Relaxed structures: MgCu4In

In MgCu4In, every In atom was replaced by Al, Zn or Tl. Each began in the structure of MgCu4In, and the atoms and the lattice relaxed within its symmetry.

MgCu4In (F-43m), relaxed in rVV10 (VASP):
{"group": "F-43m", "cell": {"a": 7.119}, "sites": [["Cu", "16e", 0.1254, 0.1254, 0.6254], ["In", "4c", 0.25, 0.25, 0.25], ["Mg", "4a", 0, 0, 0]]}

MgCu4In (F-43m), relaxed in WC (SIESTA):
{"group": "F-43m", "cell": {"a": 6.966}, "sites": [["Cu", "16e", 0.1254, 0.1254, 0.6254], ["In", "4c", 0.25, 0.25, 0.25], ["Mg", "4a", 0, 0, 0]]}

MgCu4Al (F-43m), relaxed in PBEsol (our DFT code):
{"group": "F-43m", "cell": {"a": 6.826}, "sites": [["Al", "4c", 0.25, 0.25, 0.25], ["Cu", "16e", 0.1248, 0.1248, 0.6248], ["Mg", "4a", 0, 0, 0]]}

MgCu4Al (F-43m), relaxed in rVV10 (VASP):
{"group": "F-43m", "cell": {"a": 6.959}, "sites": [["Al", "4c", 0.25, 0.25, 0.25], ["Cu", "16e", 0.1249, 0.1249, 0.6249], ["Mg", "4a", 0, 0, 0]]}

MgCu4Al (F-43m), relaxed in r2SCAN+SOC (our DFT code):
{"group": "F-43m", "cell": {"a": 6.841}, "sites": [["Al", "4c", 0.25, 0.25, 0.25], ["Cu", "16e", 0.1248, 0.1248, 0.6248], ["Mg", "4a", 0, 0, 0]]}

MgCu4Al (F-43m), relaxed in HSE06 (our DFT code):
{"group": "F-43m", "cell": {"a": 6.926}, "sites": [["Al", "4c", 0.25, 0.25, 0.25], ["Cu", "16e", 0.1248, 0.1248, 0.6248], ["Mg", "4a", 0, 0, 0]]}

MgCu4Zn (F-43m), relaxed in PBEsol (our DFT code):
{"group": "F-43m", "cell": {"a": 6.822}, "sites": [["Cu", "16e", 0.1248, 0.1248, 0.6248], ["Mg", "4a", 0, 0, 0], ["Zn", "4c", 0.25, 0.25, 0.25]]}

MgCu4Zn (F-43m), relaxed in rVV10 (VASP):
{"group": "F-43m", "cell": {"a": 6.977}, "sites": [["Cu", "16e", 0.1249, 0.1249, 0.6249], ["Mg", "4a", 0, 0, 0], ["Zn", "4c", 0.25, 0.25, 0.25]]}

MgCu4Zn (F-43m), relaxed in r2SCAN+SOC (our DFT code):
{"group": "F-43m", "cell": {"a": 6.844}, "sites": [["Cu", "16e", 0.1248, 0.1248, 0.6248], ["Mg", "4a", 0, 0, 0], ["Zn", "4c", 0.25, 0.25, 0.25]]}

MgCu4Zn (F-43m), relaxed in HSE06 (our DFT code):
{"group": "F-43m", "cell": {"a": 6.95}, "sites": [["Cu", "16e", 0.1249, 0.1249, 0.6249], ["Mg", "4a", 0, 0, 0], ["Zn", "4c", 0.25, 0.25, 0.25]]}

MgCu4Tl (F-43m), relaxed in PBEsol (our DFT code):
{"group": "F-43m", "cell": {"a": 7.009}, "sites": [["Cu", "16e", 0.1255, 0.1255, 0.6255], ["Mg", "4a", 0, 0, 0], ["Tl", "4c", 0.25, 0.25, 0.25]]}

MgCu4Tl (F-43m), relaxed in SG4 (VASP):
{"group": "F-43m", "cell": {"a": 7.016}, "sites": [["Cu", "16e", 0.1255, 0.1255, 0.6255], ["Mg", "4a", 0, 0, 0], ["Tl", "4c", 0.25, 0.25, 0.25]]}

MgCu4Tl (F-43m), relaxed in rVV10 (VASP):
{"group": "F-43m", "cell": {"a": 7.194}, "sites": [["Cu", "16e", 0.1258, 0.1258, 0.6258], ["Mg", "4a", 0, 0, 0], ["Tl", "4c", 0.25, 0.25, 0.25]]}

MgCu4Tl (F-43m), relaxed in r2SCAN+SOC (our DFT code):
{"group": "F-43m", "cell": {"a": 7.031}, "sites": [["Cu", "16e", 0.1256, 0.1256, 0.6256], ["Mg", "4a", 0, 0, 0], ["Tl", "4c", 0.25, 0.25, 0.25]]}

MgCu4Tl (F-43m), relaxed in HSE06 (our DFT code):
{"group": "F-43m", "cell": {"a": 7.125}, "sites": [["Cu", "16e", 0.1256, 0.1256, 0.6256], ["Mg", "4a", 0, 0, 0], ["Tl", "4c", 0.25, 0.25, 0.25]]}

MgCu4Tl (F-43m), relaxed in WC (SIESTA):
{"group": "F-43m", "cell": {"a": 7.017}, "sites": [["Cu", "16e", 0.1257, 0.1257, 0.6257], ["Mg", "4a", 0, 0, 0], ["Tl", "4c", 0.25, 0.25, 0.25]]}

MgCu4Al (F-43m), held on the lattice of MgCu4In, relaxed in r2SCAN (our DFT code):
{"group": "F-43m", "cell": {"a": 6.984}, "sites": [["Al", "4c", 0.25, 0.25, 0.25], ["Cu", "16e", 0.1248, 0.1248, 0.6248], ["Mg", "4a", 0, 0, 0]]}

MgCu4Al (F-43m), held on the lattice of MgCu4In, relaxed in PBEsol (our DFT code):
{"group": "F-43m", "cell": {"a": 6.956}, "sites": [["Al", "4c", 0.25, 0.25, 0.25], ["Cu", "16e", 0.1248, 0.1248, 0.6248], ["Mg", "4a", 0, 0, 0]]}

MgCu4Al (F-43m), held on the lattice of MgCu4In, relaxed in rVV10 (VASP):
{"group": "F-43m", "cell": {"a": 7.119}, "sites": [["Al", "4c", 0.25, 0.25, 0.25], ["Cu", "16e", 0.1249, 0.1249, 0.6249], ["Mg", "4a", 0, 0, 0]]}

MgCu4Al (F-43m), held on the lattice of MgCu4In, relaxed in r2SCAN+SOC (our DFT code):
{"group": "F-43m", "cell": {"a": 6.983}, "sites": [["Al", "4c", 0.25, 0.25, 0.25], ["Cu", "16e", 0.1248, 0.1248, 0.6248], ["Mg", "4a", 0, 0, 0]]}

MgCu4Al (F-43m), held on the lattice of MgCu4In, relaxed in HSE06 (our DFT code):
{"group": "F-43m", "cell": {"a": 7.068}, "sites": [["Al", "4c", 0.25, 0.25, 0.25], ["Cu", "16e", 0.1248, 0.1248, 0.6248], ["Mg", "4a", 0, 0, 0]]}
